Relaxed structures: CaScGa8

Shear strain was applied to CaScGa8 between [001] and [010]. The strain is the decrease of the right angle between them, in hundredths of a radian. Indices refer to the conventional cell of the ordered crystal (C2/m). Only the atoms relaxed in the strained cells.

CaScGa8 (C2/m), +0.75% shear strain between [001] and [010], relaxed in PBEsol (GPAW):
{"group": "P-1", "cell": {"a": 4.529, "b": 6.142, "c": 7.921, "alpha": 109.34, "beta": 90.43, "gamma": 111.48}, "sites": [["Ca", "1a", 0, 0, 0], ["Ga", "2i", 0.2142, 0.4307, 0.3784], ["Ga", "2i", 0.2577, 0.5131, 0.8446], ["Ga", "2i", 0.3611, 0.7246, 0.1949], ["Ga", "2i", 0.4103, 0.8189, 0.6688], ["Sc", "1b", 0, 0, 0.5]]}

CaScGa8 (C2/m), +1.5% shear strain between [001] and [010], relaxed in PBEsol (GPAW):
{"group": "P-1", "cell": {"a": 4.529, "b": 6.136, "c": 7.921, "alpha": 109.19, "beta": 90.86, "gamma": 111.35}, "sites": [["Ca", "1a", 0, 0, 0], ["Ga", "2i", 0.2131, 0.4306, 0.3784], ["Ga", "2i", 0.2588, 0.5131, 0.8447], ["Ga", "2i", 0.36, 0.7245, 0.1949], ["Ga", "2i", 0.4112, 0.8189, 0.6688], ["Sc", "1b", 0, 0, 0.5]]}

CaScGa8 (C2/m), +2.25% shear strain between [001] and [010], relaxed in PBEsol (GPAW):
{"group": "P-1", "cell": {"a": 4.529, "b": 6.131, "c": 7.921, "alpha": 109.04, "beta": 91.29, "gamma": 111.21}, "sites": [["Ca", "1a", 0, 0, 0], ["Ga", "2i", 0.212, 0.4305, 0.3784], ["Ga", "2i", 0.2599, 0.513, 0.8447], ["Ga", "2i", 0.3589, 0.7245, 0.1949], ["Ga", "2i", 0.4121, 0.8189, 0.6689], ["Sc", "1b", 0, 0, 0.5]]}
